Crystal record: SrCo3V4O12 (Im-3)

SrCo3V4O12 was modelled from CaCo3V4O12 (Im-3) by replacing Ca by Sr.

How was it computed?
VASP relaxed the cell in r2SCAN, with PBE PAW potentials (O, V_sv, Co, Sr_sv), a 520 eV cutoff, Gaussian smearing of 0.1 eV. A copy was also relaxed with PBEsol (VASP).

Computing times, on virtual CPUs of a shared Intel Xeon server
Method | k-points | One run
r2SCAN (VASP) | 6×6×6 | 12 min on 16 CPUs
PBEsol (VASP) | 6×6×6 | 2.4 min on 8 CPUs
HSE06 (VASP) | 3×3×3 | 2.2 h on 16 CPUs
One run is the wall time to compute the 20-atom cell from scratch, at fixed geometry with those k-points, plus any analysis of its bands, orbitals and charges, which differs between methods.

In a related crystal, the density of states within 0.4 eV of E_F still moved on a denser k-mesh. r2SCAN tends to overstate a metal's moments. r2SCAN often misses the gap of magnetic compounds like this one. The density of states is a broadened average over interpolated bands, and can be 20% or more from the value at the Fermi level itself. The spins were started parallel, and another order may lie lower. A review of the runs doubts the spin moment per atom and band gap from HSE06 (VASP), as the run may have ended in a false, metastable or unconverged electronic or spin state.

What does the calculation predict?
Method | Formation energy (eV/atom) | Spin moment per atom (μB) | Volume per atom (Å³) | Density of states within 0.4 eV of E_F (states/eV per atom)
r2SCAN | −2.284 | 0.65 | 9.95 | 0.48
PBEsol | n/a | 0.40 | n/a | 0.84

It has no band gap in r2SCAN, and the states at the Fermi level are mainly V d. PBEsol+DMFT in the program w2dynamics has no result, as it moved more charge than its fixed density allows.

What is known of its stability?
At 0 K, the machine-learned potential PET-OMat-S finds it unstable, with imaginary vibration at the zone centre (down to 286i cm⁻¹).

Where are the atoms?
The crystal is cubic (Im-3). Its primitive cell in POSCAR format:
SrCo3V4O12
1.0
-3.6782 3.6782 3.6782
3.6782 -3.6782 3.6782
3.6782 3.6782 -3.6782
O Sr V Co
12 1 4 3
Direct
0.184 0.6941 0.8782
0.816 0.3059 0.1218
0.816 0.6941 0.5101
0.184 0.3059 0.4899
0.3059 0.1218 0.816
0.6941 0.8782 0.184
0.3059 0.4899 0.184
0.6941 0.5101 0.816
0.4899 0.184 0.3059
0.5101 0.816 0.6941
0.1218 0.816 0.3059
0.8782 0.184 0.6941
0 0 0
0.5 0 0
0.5 0.5 0.5
0 0.5 0
0 0 0.5
0.5 0.5 0
0.5 0 0.5
0 0.5 0.5